Relaxed structures: Pb3CdSeTe3

In Pb3CdSeTe3, one Cd atom in 4 was replaced by Al, Zn or Ga. All runs used one cell of 32 atoms, in which the atoms and the lattice relaxed.

Pb3CdSeTe3 (Pmmm), relaxed in SG4 (VASP):
{"group": "Pmmm", "cell": {"a": 4.387, "b": 6.283, "c": 8.787}, "sites": [["Cd", "1g", 0, 0.5, 0.5], ["Pb", "1e", 0, 0.5, 0], ["Pb", "2s", 0.5, 0, 0.2396], ["Se", "1a", 0, 0, 0], ["Te", "1c", 0, 0, 0.5], ["Te", "2t", 0.5, 0.5, 0.2671]]}

Pb3CdSeTe3 (Pmmm), relaxed in r2SCAN+rVV10+SOC (our DFT code):
{"group": "Pmmm", "cell": {"a": 4.436, "b": 6.327, "c": 8.827}, "sites": [["Cd", "1g", 0, 0.5, 0.5], ["Pb", "1e", 0, 0.5, 0], ["Pb", "2s", 0.5, 0, 0.2396], ["Se", "1a", 0, 0, 0], ["Te", "1c", 0, 0, 0.5], ["Te", "2t", 0.5, 0.5, 0.2662]]}

Pb3CdSeTe3 (Pmmm), relaxed in HSE06 (our DFT code):
{"group": "Pmmm", "cell": {"a": 4.473, "b": 6.365, "c": 8.895}, "sites": [["Cd", "1g", 0, 0.5, 0.5], ["Pb", "1e", 0, 0.5, 0], ["Pb", "2s", 0.5, 0, 0.2403], ["Se", "1a", 0, 0, 0], ["Te", "1c", 0, 0, 0.5], ["Te", "2t", 0.5, 0.5, 0.2679]]}

Al substituting for Cd in Pb3CdSeTe3 (Pmmm), 1 in 4, relaxed in r2SCAN (our DFT code):
{"group": "Fmmm", "cell": {"a": 12.803, "b": 17.732, "c": 17.875}, "sites": [["Al", "4a", 0, 0, 0], ["Cd", "4b", 0, 0, 0.5], ["Cd", "8h", 0, 0.2498, 0.5], ["Pb", "8c", 0, 0.25, 0.25], ["Pb", "8i", 0, 0, 0.2498], ["Pb", "32p", 0.249, 0.1253, 0.1307], ["Se", "8d", 0.25, 0, 0.25], ["Se", "8f", 0.25, 0.25, 0.25], ["Te", "8e", 0.25, 0.25, 0], ["Te", "8g", 0.216, 0, 0], ["Te", "16m", 0, 0.1225, 0.1145], ["Te", "16m", 0, 0.1231, 0.3844]]}

Al substituting for Cd in Pb3CdSeTe3 (Pmmm), 1 in 4, relaxed in PBEsol (our DFT code):
{"group": "Fmmm", "cell": {"a": 12.628, "b": 17.501, "c": 17.636}, "sites": [["Al", "4a", 0, 0, 0], ["Cd", "4b", 0, 0, 0.5], ["Cd", "8h", 0, 0.2498, 0.5], ["Pb", "8c", 0, 0.25, 0.25], ["Pb", "8i", 0, 0, 0.2495], ["Pb", "32p", 0.2494, 0.1252, 0.1308], ["Se", "8d", 0.25, 0, 0.25], ["Se", "8f", 0.25, 0.25, 0.25], ["Te", "8e", 0.25, 0.25, 0], ["Te", "8g", 0.2185, 0, 0], ["Te", "16m", 0, 0.1223, 0.1139], ["Te", "16m", 0, 0.1233, 0.3847]]}

Al substituting for Cd in Pb3CdSeTe3 (Pmmm), 1 in 4, relaxed in SG4 (VASP):
{"group": "Fmmm", "cell": {"a": 12.585, "b": 17.451, "c": 17.586}, "sites": [["Al", "4a", 0, 0, 0], ["Cd", "4b", 0, 0, 0.5], ["Cd", "8h", 0, 0.25, 0.5], ["Pb", "8c", 0, 0.25, 0.25], ["Pb", "8i", 0, 0, 0.2494], ["Pb", "32p", 0.2495, 0.1252, 0.1309], ["Se", "8d", 0.25, 0, 0.25], ["Se", "8f", 0.25, 0.25, 0.25], ["Te", "8e", 0.25, 0.25, 0], ["Te", "8g", 0.2196, 0, 0], ["Te", "16m", 0, 0.1218, 0.1135], ["Te", "16m", 0, 0.1235, 0.3846]]}

Al substituting for Cd in Pb3CdSeTe3 (Pmmm), 1 in 4, relaxed in r2SCAN+rVV10+SOC (our DFT code):
{"group": "Fmmm", "cell": {"a": 12.695, "b": 17.601, "c": 17.737}, "sites": [["Al", "4a", 0, 0, 0], ["Cd", "4b", 0, 0, 0.5], ["Cd", "8h", 0, 0.25, 0.5], ["Pb", "8c", 0, 0.25, 0.25], ["Pb", "8i", 0, 0, 0.25], ["Pb", "32p", 0.2492, 0.1253, 0.1306], ["Se", "8d", 0.25, 0, 0.25], ["Se", "8f", 0.25, 0.25, 0.25], ["Te", "8e", 0.25, 0.25, 0], ["Te", "8g", 0.2193, 0, 0], ["Te", "16m", 0, 0.1225, 0.1143], ["Te", "16m", 0, 0.123, 0.3846]]}

Al substituting for Cd in Pb3CdSeTe3 (Pmmm), 1 in 4, relaxed in HSE06 (our DFT code):
{"group": "Fmmm", "cell": {"a": 12.742, "b": 17.681, "c": 17.836}, "sites": [["Al", "4a", 0, 0, 0], ["Cd", "4b", 0, 0, 0.5], ["Cd", "8h", 0, 0.2499, 0], ["Pb", "8c", 0, 0.25, 0.25], ["Pb", "8i", 0, 0, 0.2497], ["Pb", "32p", 0.2494, 0.1251, 0.1301], ["Se", "8d", 0.25, 0, 0.25], ["Se", "8f", 0.25, 0.25, 0.25], ["Te", "8e", 0.25, 0.25, 0], ["Te", "8g", 0.2208, 0, 0], ["Te", "16m", 0, 0.1213, 0.1141], ["Te", "16m", 0, 0.1242, 0.3841]]}

Zn substituting for Cd in Pb3CdSeTe3 (Pmmm), 1 in 4, relaxed in r2SCAN (our DFT code):
{"group": "Fmmm", "cell": {"a": 12.762, "b": 17.755, "c": 17.856}, "sites": [["Cd", "4b", 0, 0, 0.5], ["Cd", "8h", 0, 0.2496, 0], ["Pb", "8c", 0, 0.25, 0.25], ["Pb", "8i", 0, 0, 0.2486], ["Pb", "32p", 0.2482, 0.1249, 0.1297], ["Se", "8d", 0.25, 0, 0.25], ["Se", "8f", 0.25, 0.25, 0.25], ["Te", "8e", 0.25, 0.25, 0], ["Te", "8g", 0.2189, 0, 0], ["Te", "16m", 0, 0.123, 0.3849], ["Te", "16m", 0, 0.1251, 0.1169], ["Zn", "4a", 0, 0, 0]]}

Zn substituting for Cd in Pb3CdSeTe3 (Pmmm), 1 in 4, relaxed in PBEsol (our DFT code):
{"group": "Fmmm", "cell": {"a": 12.593, "b": 17.513, "c": 17.606}, "sites": [["Cd", "4b", 0, 0, 0.5], ["Cd", "8h", 0, 0.2494, 0], ["Pb", "8c", 0, 0.25, 0.25], ["Pb", "8i", 0, 0, 0.2488], ["Pb", "32p", 0.2488, 0.1249, 0.1299], ["Se", "8d", 0.25, 0, 0.25], ["Se", "8f", 0.25, 0.25, 0.25], ["Te", "8e", 0.25, 0.25, 0], ["Te", "8g", 0.2215, 0, 0], ["Te", "16m", 0, 0.1236, 0.385], ["Te", "16m", 0, 0.124, 0.1155], ["Zn", "4a", 0, 0, 0]]}

Zn substituting for Cd in Pb3CdSeTe3 (Pmmm), 1 in 4, relaxed in SG4 (VASP):
{"group": "Fmmm", "cell": {"a": 12.548, "b": 17.465, "c": 17.55}, "sites": [["Cd", "4b", 0, 0, 0.5], ["Cd", "8h", 0, 0.249, 0], ["Pb", "8c", 0, 0.25, 0.25], ["Pb", "8i", 0, 0, 0.249], ["Pb", "32p", 0.249, 0.1248, 0.13], ["Se", "8d", 0.25, 0, 0.25], ["Se", "8f", 0.25, 0.25, 0.25], ["Te", "8e", 0.25, 0.25, 0], ["Te", "8g", 0.2242, 0, 0], ["Te", "16m", 0, 0.1233, 0.1149], ["Te", "16m", 0, 0.1238, 0.3849], ["Zn", "4a", 0, 0, 0]]}

Zn substituting for Cd in Pb3CdSeTe3 (Pmmm), 1 in 4, relaxed in r2SCAN+rVV10+SOC (our DFT code):
{"group": "Fmmm", "cell": {"a": 12.632, "b": 17.627, "c": 17.672}, "sites": [["Cd", "4a", 0, 0, 0], ["Cd", "8i", 0, 0, 0.2502], ["Pb", "8c", 0, 0.25, 0.25], ["Pb", "8h", 0, 0.2486, 0.5], ["Pb", "32p", 0.2488, 0.1301, 0.3751], ["Se", "8e", 0.25, 0.25, 0], ["Se", "8f", 0.25, 0.25, 0.25], ["Te", "8d", 0.25, 0, 0.25], ["Te", "8g", 0.2264, 0, 0.5], ["Te", "16m", 0, 0.1156, 0.1236], ["Te", "16m", 0, 0.1158, 0.3761], ["Zn", "4b", 0, 0, 0.5]]}

Zn substituting for Cd in Pb3CdSeTe3 (Pmmm), 1 in 4, relaxed in HSE06 (our DFT code):
{"group": "Fmmm", "cell": {"a": 12.723, "b": 17.773, "c": 17.837}, "sites": [["Cd", "4a", 0, 0, 0], ["Cd", "8i", 0, 0, 0.25], ["Pb", "8c", 0, 0.25, 0.25], ["Pb", "8h", 0, 0.2478, 0.5], ["Pb", "32p", 0.2481, 0.1298, 0.3751], ["Se", "8e", 0.25, 0.25, 0], ["Se", "8f", 0.25, 0.25, 0.25], ["Te", "8d", 0.25, 0, 0.25], ["Te", "8g", 0.2176, 0, 0.5], ["Te", "16m", 0, 0.1136, 0.1229], ["Te", "16m", 0, 0.1172, 0.3746], ["Zn", "4b", 0, 0, 0.5]]}

Ga substituting for Cd in Pb3CdSeTe3 (Pmmm), 1 in 4, relaxed in r2SCAN (our DFT code) (doubtful: the k-mesh, or the interpolation on it, may be too coarse):
{"group": "Fmmm", "cell": {"a": 12.745, "b": 17.805, "c": 17.874}, "sites": [["Cd", "4b", 0, 0, 0.5], ["Cd", "8h", 0, 0.25, 0], ["Ga", "4a", 0, 0, 0], ["Pb", "8c", 0, 0.25, 0.25], ["Pb", "8i", 0, 0, 0.2494], ["Pb", "32p", 0.2498, 0.1251, 0.1298], ["Se", "8d", 0.25, 0, 0.25], ["Se", "8f", 0.25, 0.25, 0.25], ["Te", "8e", 0.25, 0.25, 0], ["Te", "8g", 0.2438, 0, 0.5], ["Te", "16m", 0, 0.1248, 0.1177], ["Te", "16m", 0, 0.126, 0.3829]]}

Ga substituting for Cd in Pb3CdSeTe3 (Pmmm), 1 in 4, relaxed in PBEsol (our DFT code) (doubtful: the k-mesh, or the interpolation on it, may be too coarse):
{"group": "Fmmm", "cell": {"a": 12.558, "b": 17.582, "c": 17.623}, "sites": [["Cd", "4b", 0, 0, 0.5], ["Cd", "8h", 0, 0.2499, 0], ["Ga", "4a", 0, 0, 0], ["Pb", "8c", 0, 0.25, 0.25], ["Pb", "8i", 0, 0, 0.2494], ["Pb", "32p", 0.2494, 0.125, 0.1301], ["Se", "8d", 0.25, 0, 0.25], ["Se", "8f", 0.25, 0.25, 0.25], ["Te", "8e", 0.25, 0.25, 0], ["Te", "8g", 0.2474, 0, 0.5], ["Te", "16m", 0, 0.1248, 0.1169], ["Te", "16m", 0, 0.1254, 0.3835]]}

Ga substituting for Cd in Pb3CdSeTe3 (Pmmm), 1 in 4, relaxed in SG4 (VASP) (doubtful: the k-mesh, or the interpolation on it, may be too coarse):
{"group": "Fmmm", "cell": {"a": 12.515, "b": 17.532, "c": 17.57}, "sites": [["Cd", "4b", 0, 0, 0.5], ["Cd", "8h", 0, 0.2495, 0], ["Ga", "4a", 0, 0, 0], ["Pb", "8c", 0, 0.25, 0.25], ["Pb", "8i", 0, 0, 0.2495], ["Pb", "32p", 0.2493, 0.125, 0.1302], ["Se", "8d", 0.25, 0, 0.25], ["Se", "8f", 0.25, 0.25, 0.25], ["Te", "8e", 0.25, 0.25, 0], ["Te", "8g", 0.2497, 0, 0.5], ["Te", "16m", 0, 0.1243, 0.1165], ["Te", "16m", 0, 0.1253, 0.3837]]}

Ga substituting for Cd in Pb3CdSeTe3 (Pmmm), 1 in 4, relaxed in r2SCAN+rVV10+SOC (our DFT code) (doubtful: the k-mesh, or the interpolation on it, may be too coarse):
{"group": "Fmmm", "cell": {"a": 12.641, "b": 17.658, "c": 17.745}, "sites": [["Cd", "4b", 0, 0, 0.5], ["Cd", "8h", 0, 0.25, 0], ["Ga", "4a", 0, 0, 0], ["Pb", "8c", 0, 0.25, 0.25], ["Pb", "8i", 0, 0, 0.2493], ["Pb", "32p", 0.2497, 0.1251, 0.1301], ["Se", "8d", 0.25, 0, 0.25], ["Se", "8f", 0.25, 0.25, 0.25], ["Te", "8e", 0.25, 0.25, 0], ["Te", "8g", 0.2453, 0, 0.5], ["Te", "16m", 0, 0.1246, 0.1172], ["Te", "16m", 0, 0.1258, 0.3832]]}

Ga substituting for Cd in Pb3CdSeTe3 (Pmmm), 1 in 4, relaxed in HSE06 (our DFT code):
{"group": "Fmmm", "cell": {"a": 12.728, "b": 17.774, "c": 17.793}, "sites": [["Cd", "4b", 0, 0, 0.5], ["Cd", "8h", 0, 0.2499, 0], ["Ga", "4a", 0, 0, 0], ["Pb", "8c", 0, 0.25, 0.25], ["Pb", "8i", 0, 0, 0.2494], ["Pb", "32p", 0.2499, 0.125, 0.3701], ["Se", "8d", 0.25, 0, 0.25], ["Se", "8f", 0.25, 0.25, 0.25], ["Te", "8e", 0.25, 0.25, 0], ["Te", "8g", 0.2447, 0, 0], ["Te", "16m", 0, 0.1233, 0.116], ["Te", "16m", 0, 0.1253, 0.3839]]}
